Mg2Si2As3P (C2)

Mg2Si2As3P was built from MgSiN2 (I-42d) by replacing N by P, then replacing 75% of the P by As in an ordered pattern.

How was it computed?
We optimised the atoms and lattice with plane-wave PBEsol in our DFT code, keeping the symmetry. We then ran the hybrid HSE06@PBE (GPAW) on the result. For comparison we relaxed it with the machine-learned potential PET-OMat-S.

Computing times, on virtual CPUs of a shared Intel Xeon (Granite Rapids) server
Method | k-points | One run
PBEsol (our DFT code) | 6×6×6 | 2.1 min on 1 CPU
HSE06@PBE (GPAW) | 3×3×3 | not given
PET-OMat-S | n/a | under 1 s on 1 CPU
One run is the wall time to compute the 8-atom cell from scratch, at fixed geometry with those k-points, plus any analysis of its bands, orbitals and charges, which differs between methods.

The formation energy's elemental references include orthorhombic P.

Where are the atoms?
The crystal is monoclinic (C2). Its primitive cell in extended XYZ format, in Å:
8
Lattice="-2.9576 2.9516 5.2445 2.9022 -2.9516 5.2136 2.9576 2.9516 -5.2445" pbc="T T T"
As 1.444 1.238 3.914
As 4.184 1.46 1.284
As -1.295 1.46 6.545
P 1.472 1.727 -1.315
Mg 0.042 0.042 -0.048
Mg -0.056 2.994 2.662
Si 2.948 -0.033 2.619
Si 2.898 2.919 -0.035

What does the calculation predict?
Property | Method and value
Band gap (eV) | PBEsol gives 1.06, HSE06@PBE gives 1.77
Formation energy (eV/atom) | PBEsol gives −0.320, PET-OMat-S gives −0.332
Volume per atom (Å³) | PBEsol gives 22.61, PET-OMat-S gives 23.34
Bulk modulus (GPa) | PBEsol gives 65, PET-OMat-S gives 61
Harmonic-mean electron mass (m_e) | PBEsol gives 0.343
Harmonic-mean hole mass (m_e) | PBEsol gives 0.25

In PBEsol the gap is direct; the valence edge is mainly As p and P p; the conduction edge is mainly Si p.

What is known of its stability?
At 0 K, PBEsol finds no imaginary vibration at the zone centre.